Relaxed structures: NaSi2N3

A uniaxial stress strained NaSi2N3 along [010]. Positive strain is tensile. The atoms and the rest of the lattice relaxed, so that the only stress is the imposed one.

NaSi2N3 (Cmc21), -0.8% uniaxial strain along [010], relaxed in PBEsol (VASP):
{"group": "Cmc2_1", "cell": {"a": 9.514, "b": 5.459, "c": 4.89}, "sites": [["N", "4a", 0, 0.2279, 0.9689], ["N", "8b", 0.2186, 0.1259, 0.3592], ["Na", "4a", 0, 0.3344, 0.4858], ["Si", "8b", 0.1704, 0.1546, 0.0119]]}

NaSi2N3 (Cmc21), -1.6% uniaxial strain along [010], relaxed in PBEsol (VASP):
{"group": "Cmc2_1", "cell": {"a": 9.535, "b": 5.415, "c": 4.898}, "sites": [["N", "4a", 0, 0.2285, 0.9695], ["N", "8b", 0.2182, 0.1263, 0.3587], ["Na", "4a", 0, 0.3324, 0.486], ["Si", "8b", 0.1702, 0.1553, 0.012]]}

NaSi2N3 (Cmc21), -2.4% uniaxial strain along [010], relaxed in PBEsol (VASP):
{"group": "Cmc2_1", "cell": {"a": 9.557, "b": 5.371, "c": 4.905}, "sites": [["N", "4a", 0, 0.2291, 0.97], ["N", "8b", 0.2177, 0.1268, 0.3582], ["Na", "4a", 0, 0.3303, 0.4863], ["Si", "8b", 0.1699, 0.1562, 0.0121]]}

NaSi2N3 (Cmc21), -2.4% uniaxial strain along [010], other dimensions held, relaxed in PBEsol (VASP):
{"group": "Cmc2_1", "cell": {"a": 9.493, "b": 5.371, "c": 4.882}, "sites": [["N", "4a", 0, 0.2309, 0.9684], ["N", "8b", 0.2174, 0.1267, 0.359], ["Na", "4a", 0, 0.3314, 0.486], ["Si", "8b", 0.17, 0.1561, 0.0123]]}
